Relaxed structures: SmFeGe

In SmFeGe, every Fe atom was replaced by Mn, Co, Cu or Ru. Each began in the structure of SmFeGe, and the atoms and the lattice relaxed within its symmetry.

SmRuGe (P4/nmm), spin-polarized, relaxed in PBEsol:
{"group": "P4/nmm", "origin": 2, "cell": {"a": 4.27, "c": 6.709}, "sites": [["Ge", "2c", 0.25, 0.25, 0.1892], ["Ru", "2a", 0.25, 0.75, 0], ["Sm", "2c", 0.25, 0.25, 0.6792]]}

SmRuGe (P4/nmm), held on the lattice of SmFeGe, spin-polarized, relaxed in PBEsol:
{"group": "P4/nmm", "origin": 2, "cell": {"a": 4.086, "c": 6.703}, "sites": [["Ge", "2c", 0.25, 0.25, 0.2017], ["Ru", "2a", 0.25, 0.75, 0], ["Sm", "2c", 0.25, 0.25, 0.6662]]}
